Relaxed structures: InGa3O6

In InGa3O6, one Ga atom in 12 (site 3 of 3) was replaced by Al, Si or Ge. All runs used one cell of 40 atoms, in which the atoms and the lattice relaxed.

Al substituting for Ga (site 3 of 3) in InGa3O6 (R3), 1 in 12, relaxed in PBEsol (VASP):
{"group": "R3", "cell": {"a": 10.249, "c": 13.647}, "sites": [["Al", "3a", 0, 0, 0.6467], ["Ga", "3a", 0, 0, 0.1476], ["Ga", "3a", 0, 0, 0.8546], ["Ga", "9b", 0, 0.5002, 0.6429], ["Ga", "9b", 0.1663, 0.8325, 0.4809], ["Ga", "9b", 0.1673, 0.3359, 0.1888], ["In", "3a", 0, 0, 0.364], ["In", "9b", 0.001, 0.5003, 0.3633], ["O", "9b", 0.0121, 0.1694, 0.581], ["O", "9b", 0.0134, 0.6758, 0.5787], ["O", "9b", 0.0299, 0.8489, 0.0841], ["O", "9b", 0.0304, 0.3498, 0.0851], ["O", "9b", 0.1499, 0.6806, 0.0837], ["O", "9b", 0.1508, 0.1333, 0.7482], ["O", "9b", 0.1577, 0.0025, 0.2466], ["O", "9b", 0.1632, 0.4871, 0.5791]]}

Si substituting for Ga (site 3 of 3) in InGa3O6 (R3), 1 in 12, relaxed in PBEsol (VASP):
{"group": "R3", "cell": {"a": 10.29, "c": 13.646}, "sites": [["Ga", "3a", 0, 0, 0.1477], ["Ga", "3a", 0, 0, 0.8592], ["Ga", "9b", 0.1657, 0.826, 0.477], ["Ga", "9b", 0.1659, 0.8309, 0.9752], ["Ga", "9b", 0.169, 0.8305, 0.189], ["In", "3a", 0, 0, 0.3645], ["In", "9b", 0.1653, 0.3365, 0.6965], ["O", "9b", 0.0062, 0.1549, 0.5877], ["O", "9b", 0.0166, 0.6775, 0.5765], ["O", "9b", 0.032, 0.8503, 0.0831], ["O", "9b", 0.0323, 0.3538, 0.088], ["O", "9b", 0.1424, 0.1318, 0.7455], ["O", "9b", 0.1483, 0.6793, 0.083], ["O", "9b", 0.1579, 0.0007, 0.2468], ["O", "9b", 0.1622, 0.4849, 0.5779], ["Si", "3a", 0, 0, 0.65]]}

Ge substituting for Ga (site 3 of 3) in InGa3O6 (R3), 1 in 12, relaxed in PBEsol (VASP):
{"group": "R3", "cell": {"a": 10.317, "c": 13.726}, "sites": [["Ga", "3a", 0, 0, 0.1481], ["Ga", "3a", 0, 0, 0.8585], ["Ga", "9b", 0.1658, 0.8304, 0.4794], ["Ga", "9b", 0.1661, 0.8323, 0.187], ["Ga", "9b", 0.1666, 0.8317, 0.9749], ["Ge", "3a", 0, 0, 0.6465], ["In", "3a", 0, 0, 0.3633], ["In", "9b", 0.1673, 0.3377, 0.6972], ["O", "9b", 0.0096, 0.1682, 0.5831], ["O", "9b", 0.0144, 0.677, 0.5783], ["O", "9b", 0.0312, 0.3518, 0.0861], ["O", "9b", 0.0322, 0.8511, 0.0836], ["O", "9b", 0.1478, 0.136, 0.7492], ["O", "9b", 0.1499, 0.6803, 0.0839], ["O", "9b", 0.1575, 0.0023, 0.2462], ["O", "9b", 0.1628, 0.4861, 0.579]]}
